Relaxed structures from a DFT study of Gd on Si's site in Si (Fd-3m); Gd relaxed off the site

They can include metastable forms, forms that only their symmetry keeps from distorting, and reference structures, such as a clean host or a free molecule. Many lattices were held, and may come from another functional.

A supercell with the defect (1 Gd and 215 Si atoms, charge +1), relaxed in r2SCAN:
216
Lattice="0 0 16.3194 0 -16.3194 0 16.3194 0 0" pbc="T T T"
Si 3.402 -12.918 0.639
Si 14.151 -12.791 0.564
Si 3.529 -2.169 0.564
Si 14.278 -2.042 0.639
Si 6.133 -15.645 0.675
Si 11.547 -15.635 0.675
Si 8.837 -12.917 0.675
Si 0.675 -10.187 0.675
Si 6.129 -10.191 0.677
Si 11.514 -10.154 0.661
Si 3.403 -7.483 0.675
Si 8.84 -7.48 0.672
Si 14.277 -7.477 0.675
Si 0.685 -4.773 0.675
Si 6.166 -4.806 0.661
Si 11.551 -4.769 0.677
Si 8.843 -2.043 0.675
Gd 0.68 -15.64 1.583
Si 4.771 -14.264 2.01
Si 10.19 -14.277 2.037
Si 7.48 -11.558 2.036
Si 2.055 -11.547 2.01
Si 12.851 -11.491 2.031
Si 4.761 -8.839 2.036
Si 10.18 -8.82 2.043
Si 15.637 -8.83 2.037
Si 2.041 -6.129 2.037
Si 7.499 -6.139 2.043
Si 12.918 -6.12 2.036
Si 4.827 -3.467 2.031
Si 10.199 -3.401 2.036
Si 15.624 -3.411 2.01
Si 7.488 -0.681 2.037
Si 12.907 -0.695 2.01
Si 15.171 -13.811 2.336
Si 2.508 -1.148 2.336
Si 3.467 -15.635 3.426
Si 8.84 -15.64 3.402
Si 14.212 -15.645 3.426
Si 0.685 -12.852 3.426
Si 6.124 -12.922 3.398
Si 11.546 -12.909 3.391
Si 3.398 -10.196 3.398
Si 8.836 -10.198 3.398
Si 14.269 -10.186 3.391
Si 0.68 -7.48 3.402
Si 6.122 -7.484 3.398
Si 11.558 -7.476 3.398
Si 3.411 -4.774 3.391
Si 8.844 -4.762 3.398
Si 14.282 -4.764 3.398
Si 0.675 -2.107 3.426
Si 6.134 -2.051 3.391
Si 11.556 -2.038 3.398
Si 4.761 -11.558 4.749
Si 12.918 -3.401 4.749
Si 2.019 -14.3 4.756
Si 7.483 -14.278 4.761
Si 12.879 -14.256 4.799
Si 10.193 -11.554 4.764
Si 15.616 -11.519 4.799
Si 2.041 -8.836 4.761
Si 7.478 -8.841 4.761
Si 12.914 -8.833 4.764
Si 4.765 -6.126 4.764
Si 10.201 -6.118 4.761
Si 15.638 -6.123 4.761
Si 2.063 -3.44 4.799
Si 7.486 -3.405 4.764
Si 4.8 -0.703 4.799
Si 10.196 -0.681 4.761
Si 15.66 -0.659 4.756
Si 0.68 -15.64 6.143
Si 6.144 -15.635 6.141
Si 11.536 -15.645 6.141
Si 3.401 -12.919 6.101
Si 8.838 -12.917 6.123
Si 14.277 -12.917 6.136
Si 0.685 -10.176 6.141
Si 6.118 -10.202 6.119
Si 11.558 -10.199 6.12
Si 3.403 -7.482 6.123
Si 8.84 -7.48 6.117
Si 14.277 -7.478 6.123
Si 0.675 -4.784 6.141
Si 6.121 -4.761 6.12
Si 11.562 -4.758 6.119
Si 3.403 -2.043 6.136
Si 8.842 -2.043 6.123
Si 14.279 -2.041 6.101
Si 4.751 -14.284 7.475
Si 10.188 -14.272 7.495
Si 15.635 -14.275 7.495
Si 2.035 -11.568 7.475
Si 7.475 -11.559 7.481
Si 12.913 -11.553 7.49
Si 4.76 -8.844 7.481
Si 10.198 -8.838 7.479
Si 15.632 -8.828 7.495
Si 2.047 -6.131 7.495
Si 7.481 -6.121 7.479
Si 12.919 -6.115 7.481
Si 4.766 -3.406 7.49
Si 10.204 -3.4 7.481
Si 15.644 -3.391 7.475
Si 2.044 -0.684 7.495
Si 7.49 -0.687 7.495
Si 12.927 -0.675 7.475
Si 3.4 -15.637 8.848
Si 14.28 -15.643 8.848
Si 0.683 -12.92 8.848
Si 6.111 -12.919 8.835
Si 11.56 -12.92 8.848
Si 3.401 -10.209 8.835
Si 8.838 -10.199 8.837
Si 14.28 -10.2 8.848
Si 6.121 -7.482 8.837
Si 11.559 -7.478 8.837
Si 3.4 -4.76 8.848
Si 8.842 -4.761 8.837
Si 14.279 -4.751 8.835
Si 0.677 -2.04 8.848
Si 6.12 -2.04 8.848
Si 11.569 -2.041 8.835
Si 8.84 -15.64 8.852
Si 0.68 -7.48 8.852
Si 2.038 -14.281 10.211
Si 7.468 -14.28 10.198
Si 12.922 -14.279 10.207
Si 4.754 -11.565 10.203
Si 10.196 -11.557 10.199
Si 15.639 -11.562 10.207
Si 2.039 -8.851 10.198
Si 7.479 -8.84 10.198
Si 12.917 -8.836 10.199
Si 4.762 -6.123 10.199
Si 10.2 -6.119 10.198
Si 15.64 -6.108 10.198
Si 2.04 -3.397 10.207
Si 7.483 -3.402 10.199
Si 12.925 -3.394 10.203
Si 4.757 -0.68 10.207
Si 10.211 -0.679 10.198
Si 15.641 -0.678 10.211
Si 0.68 -15.64 11.574
Si 6.115 -15.637 11.564
Si 11.565 -15.642 11.564
Si 3.398 -12.922 11.57
Si 8.83 -12.918 11.55
Si 14.287 -12.927 11.57
Si 0.683 -10.205 11.564
Si 6.118 -10.202 11.554
Si 11.558 -10.198 11.556
Si 3.402 -7.49 11.55
Si 8.84 -7.48 11.556
Si 14.278 -7.47 11.55
Si 0.678 -4.755 11.564
Si 6.122 -4.762 11.556
Si 11.562 -4.758 11.554
Si 3.393 -2.033 11.57
Si 8.85 -2.042 11.55
Si 14.282 -2.038 11.57
Si 4.751 -14.287 12.932
Si 10.189 -14.279 12.905
Si 15.643 -14.283 12.943
Si 2.031 -11.568 12.932
Si 7.474 -11.561 12.915
Si 12.918 -11.558 12.912
Si 4.758 -8.845 12.915
Si 10.198 -8.838 12.916
Si 15.639 -8.829 12.905
Si 2.04 -6.13 12.905
Si 7.48 -6.121 12.916
Si 12.921 -6.114 12.915
Si 4.761 -3.401 12.912
Si 10.205 -3.398 12.915
Si 15.647 -3.391 12.932
Si 2.036 -0.676 12.943
Si 7.49 -0.68 12.905
Si 12.928 -0.672 12.932
Si 14.307 -15.663 14.306
Si 3.373 -15.616 14.306
Si 8.84 -15.64 14.273
Si 0.704 -12.947 14.306
Si 6.116 -12.918 14.276
Si 11.543 -12.914 14.26
Si 3.401 -10.204 14.276
Si 8.834 -10.198 14.27
Si 14.274 -10.183 14.26
Si 0.68 -7.48 14.273
Si 6.122 -7.486 14.27
Si 11.558 -7.474 14.27
Si 3.406 -4.777 14.26
Si 8.846 -4.762 14.27
Si 14.278 -4.756 14.276
Si 0.657 -2.013 14.306
Si 6.137 -2.046 14.26
Si 11.564 -2.041 14.276
Si 7.481 -14.276 15.632
Si 12.889 -14.297 15.603
Si 10.189 -11.555 15.631
Si 4.775 -11.544 15.641
Si 15.657 -11.529 15.603
Si 2.043 -8.838 15.631
Si 7.483 -8.836 15.636
Si 12.915 -8.83 15.631
Si 4.764 -6.129 15.631
Si 10.196 -6.123 15.636
Si 15.636 -6.121 15.632
Si 2.022 -3.429 15.603
Si 7.489 -3.404 15.631
Si 12.904 -3.415 15.641
Si 4.789 -0.662 15.603
Si 10.198 -0.683 15.631
Si 1.996 -14.322 15.715
Si 15.682 -0.636 15.715

A supercell with the defect (1 Gd and 63 Si atoms, charge +1), relaxed in HSE06 with r2SCAN's correction to the forces for the k-mesh:
64
Lattice="0 0 10.8634 0 -10.8634 0 10.8634 0 0" pbc="T T T"
Si 8.72 -7.362 0.536
Si 3.503 -2.146 0.536
Si 3.387 -7.479 0.63
Si 8.837 -2.029 0.63
Si 6.112 -10.185 0.668
Si 0.68 -4.754 0.668
Si 6.112 -4.754 0.652
Gd 0.68 -10.185 1.638
Si 4.754 -8.811 2.003
Si 2.05 -6.107 2.003
Si 7.437 -6.079 2.025
Si 4.782 -3.424 2.025
Si 10.169 -3.396 2.003
Si 7.465 -0.692 2.003
Si 9.71 -8.352 2.337
Si 2.509 -1.151 2.337
Si 3.464 -10.181 3.423
Si 8.759 -10.19 3.423
Si 6.111 -7.475 3.382
Si 0.685 -7.401 3.423
Si 3.39 -4.754 3.382
Si 8.833 -4.753 3.382
Si 0.675 -2.107 3.423
Si 6.112 -2.033 3.382
Si 2.007 -8.854 4.747
Si 4.753 -6.109 4.735
Si 7.467 -3.395 4.735
Si 10.212 -0.649 4.747
Si 7.434 -8.808 4.802
Si 10.166 -6.076 4.802
Si 2.053 -3.428 4.802
Si 4.786 -0.695 4.802
Si 0.68 -10.185 6.143
Si 3.392 -7.474 6.077
Si 8.833 -7.476 6.132
Si 6.112 -4.754 6.094
Si 3.39 -2.032 6.132
Si 8.832 -2.034 6.077
Si 6.112 -10.185 6.162
Si 0.68 -4.754 6.162
Si 4.712 -8.83 7.473
Si 10.184 -8.826 7.502
Si 2.032 -6.149 7.473
Si 7.461 -6.103 7.463
Si 4.758 -3.4 7.463
Si 10.188 -3.354 7.473
Si 2.036 -0.678 7.502
Si 7.507 -0.674 7.473
Si 6.088 -7.464 8.799
Si 3.401 -4.778 8.799
Si 8.822 -4.73 8.799
Si 6.136 -2.043 8.799
Si 3.355 -10.153 8.861
Si 8.869 -10.218 8.861
Si 0.713 -7.511 8.861
Si 0.647 -1.997 8.861
Si 7.437 -8.849 10.132
Si 10.207 -6.079 10.132
Si 2.012 -3.424 10.132
Si 4.782 -0.654 10.132
Si 4.753 -6.108 10.182
Si 7.466 -3.395 10.182
Si 1.965 -8.896 10.287
Si 10.254 -0.607 10.287

A supercell with the defect (1 Gd and 63 Si atoms, charge +1), relaxed in PBEsol with r2SCAN's correction to the forces for the k-mesh:
64
Lattice="0 0 10.8716 0 -10.8716 0 10.8716 0 0" pbc="T T T"
Si 8.892 -7.555 0.547
Si 3.384 -7.534 0.645
Si 3.479 -2.143 0.613
Si 8.856 -2.017 0.629
Si 6.115 -10.223 0.667
Si 0.677 -4.757 0.668
Si 6.156 -4.813 0.669
Gd 0.522 -9.339 1.461
Si 4.753 -8.867 2.029
Si 2.041 -6.128 2.011
Si 10.187 -3.387 2.016
Si 2.145 -0.835 1.963
Si 7.464 -0.728 2.017
Si 7.568 -6.219 2.073
Si 4.815 -3.465 2.062
Si 9.317 -7.936 2.885
Si 3.398 -10.263 3.344
Si 8.84 -10.268 3.36
Si 6.133 -7.554 3.402
Si 3.41 -4.801 3.391
Si 8.859 -4.753 3.397
Si 0.719 -2.077 3.355
Si 6.115 -2.052 3.409
Si 0.709 -7.307 3.556
Si 2.023 -8.882 4.723
Si 4.774 -6.164 4.741
Si 10.224 -0.712 4.725
Si 7.479 -8.933 4.765
Si 2.047 -3.446 4.757
Si 7.472 -3.42 4.762
Si 4.743 -0.716 4.78
Si 10.169 -6.014 4.891
Si 6.113 -10.267 6.143
Si 0.673 -10.221 6.107
Si 3.396 -7.527 6.082
Si 8.821 -7.527 6.103
Si 6.116 -4.798 6.105
Si 3.383 -2.088 6.113
Si 8.859 -2.064 6.095
Si 0.69 -4.689 6.231
Si 4.78 -8.85 7.449
Si 10.18 -8.875 7.476
Si 2.072 -6.148 7.458
Si 7.481 -6.145 7.47
Si 4.765 -3.436 7.465
Si 2.017 -0.727 7.465
Si 7.511 -0.729 7.477
Si 10.209 -3.306 7.573
Si 3.463 -10.289 8.756
Si 0.696 -7.535 8.811
Si 6.105 -7.491 8.829
Si 3.392 -4.784 8.821
Si 8.847 -4.774 8.809
Si 6.156 -2.106 8.806
Si 8.866 -10.259 8.859
Si 0.636 -1.913 8.968
Si 2.152 -8.904 10.044
Si 7.455 -8.886 10.145
Si 10.233 -6.119 10.15
Si 4.76 -6.119 10.189
Si 2.026 -3.412 10.157
Si 7.505 -3.435 10.196
Si 4.815 -0.738 10.157
Si 10.298 -0.457 10.435

A supercell with the defect (1 Gd and 63 Si atoms, charge +1), relaxed in PBEsol with r2SCAN's correction to the forces for the k-mesh:
64
Lattice="0 0 10.8716 0 -10.8716 0 10.8716 0 0" pbc="T T T"
Si 8.741 -7.382 0.513
Si 3.492 -2.133 0.513
Si 3.378 -7.495 0.62
Si 8.854 -2.019 0.62
Si 6.116 -10.193 0.668
Si 0.68 -4.757 0.668
Si 6.116 -4.757 0.653
Gd 0.68 -10.193 1.722
Si 4.754 -8.814 1.999
Si 2.056 -6.116 1.999
Si 7.456 -6.097 2.016
Si 4.773 -3.414 2.016
Si 10.173 -3.395 1.999
Si 7.475 -0.697 1.999
Si 9.673 -8.314 2.387
Si 2.556 -1.197 2.387
Si 3.465 -10.182 3.423
Si 8.767 -10.204 3.423
Si 6.122 -7.485 3.377
Si 0.692 -7.409 3.423
Si 3.388 -4.752 3.377
Si 8.844 -4.763 3.377
Si 0.669 -2.106 3.423
Si 6.111 -2.029 3.377
Si 4.759 -6.111 4.724
Si 7.47 -3.4 4.724
Si 2.008 -8.861 4.751
Si 7.439 -8.82 4.805
Si 10.179 -6.08 4.805
Si 2.05 -3.431 4.805
Si 4.79 -0.691 4.805
Si 10.22 -0.649 4.751
Si 3.398 -7.475 6.071
Si 8.842 -7.483 6.131
Si 6.116 -4.757 6.09
Si 3.39 -2.031 6.131
Si 8.834 -2.039 6.071
Si 0.68 -10.193 6.152
Si 6.116 -10.193 6.177
Si 0.68 -4.757 6.177
Si 4.708 -8.833 7.48
Si 10.19 -8.831 7.51
Si 2.037 -6.162 7.48
Si 7.467 -6.108 7.461
Si 4.762 -3.403 7.461
Si 10.192 -3.349 7.48
Si 2.039 -0.68 7.51
Si 7.521 -0.678 7.48
Si 6.091 -7.467 8.801
Si 3.406 -4.782 8.801
Si 8.826 -4.732 8.801
Si 6.141 -2.047 8.801
Si 3.345 -10.151 8.873
Si 8.887 -10.235 8.873
Si 0.722 -7.528 8.873
Si 0.638 -1.986 8.873
Si 7.44 -8.864 10.128
Si 10.223 -6.081 10.128
Si 2.006 -3.429 10.128
Si 4.788 -0.647 10.128
Si 4.756 -6.114 10.19
Si 7.473 -3.397 10.19
Si 1.932 -8.938 10.326
Si 10.297 -0.573 10.326
